VGeS4 (I41md)

This crystal was built from VO2 (P42/mnm) by replacing O by S, then replacing 50% of the V by Ge in an ordered pattern.

We optimised the atoms and lattice with plane-wave r2SCAN, keeping the symmetry. For comparison we relaxed it with the hybrid HSE06, PBEsol and the machine-learned potential MACE-MPA-0.

Computing times, on virtual CPUs of a shared AMD EPYC server
Method | k-points | One run
r2SCAN | 6×6×6 | 95 s on 1 CPU
PBEsol | 6×6×6 | 57 s on 1 CPU
r2SCAN+D3(BJ) | 6×6×6 | 48 s on 1 CPU
HSE06 | 6×6×6 | 83 s on 8 CPUs
HSE12s | 6×6×6 | 86 s on 8 CPUs
MACE-MPA-0 | n/a | under 1 s on 1 CPU
PBEsol+DMFT (w2dynamics) | 6×6×6 | not given
One run is the wall time to compute the 12-atom cell from scratch, at fixed geometry with those k-points, plus any analysis of its bands, orbitals and charges, which differs between methods. DMFT's k-points and times are for primitive cells, which can have fewer atoms, and one run covers its bands and all the iterations of its loop.

A machine-learned potential finds that this structure, once disturbed, distorts and gains at least 19 meV per atom. Bulk VGeS4 was computed without spin, since parallel spins gain little or nothing in it. At its relaxed geometry under PBEsol, an antiparallel start keeps its moments and ends about 10 meV per magnetic atom lower, which may be the k-mesh's error, so whether it is magnetic is left open. The formation energy's elemental references include the S8 molecule. HSE06 tends to make a metal's bands too wide and its moments too large, so a GGA is often nearer to measurement. The density of states is a broadened average over interpolated bands, and can be 20% or more from the value at the Fermi level itself.

The crystal is tetragonal, I41md (No. 109), with a = 8.058 Å, c = 7.023 Å. Its sites are S 8b (0.308, 0, 0.737), 8b (0.311, 0, 0.262); V 4a (0, 0, 0.753); Ge 4a (0, 0, 0.249).

Method | Formation energy (eV/atom) | Volume per atom (Å³) | Bulk modulus (GPa) | Density of states within 0.4 eV of E_F (states/eV per atom)
r2SCAN | −0.494 | 19.00 | n/a | 0.42
HSE06 | −0.391 | 18.74 | n/a | 0.32
PBEsol | −0.471 | 18.54 | n/a | 0.48
MACE-MPA-0 | −0.367 | 18.86 | 66 | n/a

It has no band gap in r2SCAN, and the states at the Fermi level are mainly V d and S p. It has none in HSE06 or HSE12s either. Dynamical mean-field theory (PBEsol+DMFT in w2dynamics; U = 4.9 eV and J = 0.64 eV on V d; a static U of 3 eV on S p) describes the paramagnet at 600 K. Such results depend on U and J, and some true Mott insulators stay metals. The paramagnet is a metal whose quasiparticles are damped, so its mass enhancement is rough. It has a mass enhancement of 1.8 and no large unscreened d moment.

At 0 K, r2SCAN finds it unstable, with imaginary vibration at the zone centre (down to 70i cm⁻¹).